Relaxed structures: Hf3ZrO8

A uniaxial stress strained Hf3ZrO8 along [010]. Positive strain is tensile. Indices refer to the conventional cell of the ordered crystal (Pmm2). On the tetragonal axes of the simpler crystal in which Zr and Hf aren't told apart, [010] is of the type <100>. The atoms and the rest of the lattice relaxed, so that the only stress is the imposed one.

Hf3ZrO8 (Pmm2), +1% uniaxial strain along [010], relaxed in PBE (VASP):
{"group": "Pmm2", "cell": {"a": 3.576, "b": 7.265, "c": 5.238}, "sites": [["Hf", "1b", 0, 0.5, 0.0001], ["Hf", "2h", 0.5, 0.251, 0.4985], ["O", "1c", 0.5, 0, 0.3087], ["O", "1c", 0.5, 0, 0.8032], ["O", "1d", 0.5, 0.5, 0.306], ["O", "1d", 0.5, 0.5, 0.8054], ["O", "2g", 0, 0.2516, 0.1948], ["O", "2g", 0, 0.2525, 0.6939], ["Zr", "1a", 0, 0, 0.0024]]}

Hf3ZrO8 (Pmm2), +2% uniaxial strain along [010], relaxed in PBE (VASP):
{"group": "Pmm2", "cell": {"a": 3.555, "b": 7.337, "c": 5.236}, "sites": [["Hf", "1b", 0, 0.5, 0.0016], ["Hf", "2h", 0.5, 0.251, 0.4969], ["O", "1c", 0.5, 0, 0.3098], ["O", "1c", 0.5, 0, 0.8034], ["O", "1d", 0.5, 0.5, 0.3068], ["O", "1d", 0.5, 0.5, 0.8054], ["O", "2g", 0, 0.2516, 0.1939], ["O", "2g", 0, 0.2523, 0.6939], ["Zr", "1a", 0, 0, 0.0036]]}

Hf3ZrO8 (Pmm2), +3% uniaxial strain along [010], relaxed in PBE (VASP):
{"group": "Pmm2", "cell": {"a": 3.534, "b": 7.409, "c": 5.236}, "sites": [["Hf", "1b", 0, 0.5, 0.0032], ["Hf", "2h", 0.5, 0.2511, 0.4954], ["O", "1c", 0.5, 0, 0.311], ["O", "1c", 0.5, 0, 0.8037], ["O", "1d", 0.5, 0.5, 0.3078], ["O", "1d", 0.5, 0.5, 0.8055], ["O", "2g", 0, 0.2517, 0.1929], ["O", "2g", 0, 0.2521, 0.6937], ["Zr", "1a", 0, 0, 0.0048]]}

Hf3ZrO8 (Pmm2), +3% uniaxial strain along [010], other dimensions held, relaxed in PBE (VASP):
{"group": "Pmm2", "cell": {"a": 3.598, "b": 7.409, "c": 5.241}, "sites": [["Hf", "1b", 0, 0.5, 0.0013], ["Hf", "2h", 0.5, 0.2512, 0.4969], ["O", "1c", 0.5, 0, 0.3131], ["O", "1c", 0.5, 0, 0.8076], ["O", "1d", 0.5, 0.5, 0.3096], ["O", "1d", 0.5, 0.5, 0.8088], ["O", "2g", 0, 0.2517, 0.1908], ["O", "2g", 0, 0.2526, 0.6901], ["Zr", "1a", 0, 0, 0.004]]}
